Relaxed structures: Rh2NiAl3

In Rh2NiAl3, a fraction x of the Ni atoms was replaced by Pt. Every composition used one cell of 12 atoms with 2 of these sites, and the atoms and the lattice relaxed.

Rh2NiAl3 (P4/mmm), relaxed in HSEsol (our DFT code):
{"group": "P4/mmm", "cell": {"a": 2.951, "c": 8.558}, "sites": [["Al", "1d", 0.5, 0.5, 0.5], ["Al", "2h", 0.5, 0.5, 0.1559], ["Ni", "1a", 0, 0, 0], ["Rh", "2g", 0, 0, 0.3279]]}

Rh2NiAl3 (P4/mmm), relaxed in optB88-vdW (SIESTA):
{"group": "P4/mmm", "cell": {"a": 2.991, "c": 8.908}, "sites": [["Al", "1d", 0.5, 0.5, 0.5], ["Al", "2h", 0.5, 0.5, 0.1569], ["Ni", "1a", 0, 0, 0], ["Rh", "2g", 0, 0, 0.3282]]}

Rh4NiPtAl6 (I4/mmm), relaxed in PBEsol (our DFT code):
{"group": "I4/mmm", "cell": {"a": 4.187, "c": 18.002}, "sites": [["Al", "4d", 0, 0.5, 0.25], ["Al", "8g", 0, 0.5, 0.0829], ["Ni", "2b", 0, 0, 0.5], ["Pt", "2a", 0, 0, 0], ["Rh", "4e", 0, 0, 0.167], ["Rh", "4e", 0, 0, 0.3346]]}

Rh4NiPtAl6 (I4/mmm), relaxed in HSE06 (our DFT code):
{"group": "I4/mmm", "cell": {"a": 4.247, "c": 17.453}, "sites": [["Al", "4d", 0, 0.5, 0.25], ["Al", "8g", 0, 0.5, 0.0823], ["Ni", "2b", 0, 0, 0.5], ["Pt", "2a", 0, 0, 0], ["Rh", "4e", 0, 0, 0.1661], ["Rh", "4e", 0, 0, 0.3349]]}

Rh4NiPtAl6 (I4/mmm), relaxed in HSEsol (our DFT code):
{"group": "I4/mmm", "cell": {"a": 4.219, "c": 17.359}, "sites": [["Al", "4d", 0, 0.5, 0.25], ["Al", "8g", 0, 0.5, 0.0823], ["Ni", "2b", 0, 0, 0.5], ["Pt", "2a", 0, 0, 0], ["Rh", "4e", 0, 0, 0.1659], ["Rh", "4e", 0, 0, 0.3348]]}

Rh4NiPtAl6 (I4/mmm), relaxed in optB88-vdW (SIESTA):
{"group": "I4/mmm", "cell": {"a": 4.23, "c": 18.46}, "sites": [["Al", "4d", 0, 0.5, 0.25], ["Al", "8g", 0, 0.5, 0.0832], ["Ni", "2b", 0, 0, 0.5], ["Pt", "2a", 0, 0, 0], ["Rh", "4e", 0, 0, 0.1679], ["Rh", "4e", 0, 0, 0.3349]]}

Rh2PtAl3 (P4/mmm), relaxed in HSEsol (our DFT code):
{"group": "P4/mmm", "cell": {"a": 3.03, "c": 8.682}, "sites": [["Al", "1d", 0.5, 0.5, 0.5], ["Al", "2h", 0.5, 0.5, 0.1711], ["Pt", "1a", 0, 0, 0], ["Rh", "2g", 0, 0, 0.3331]]}
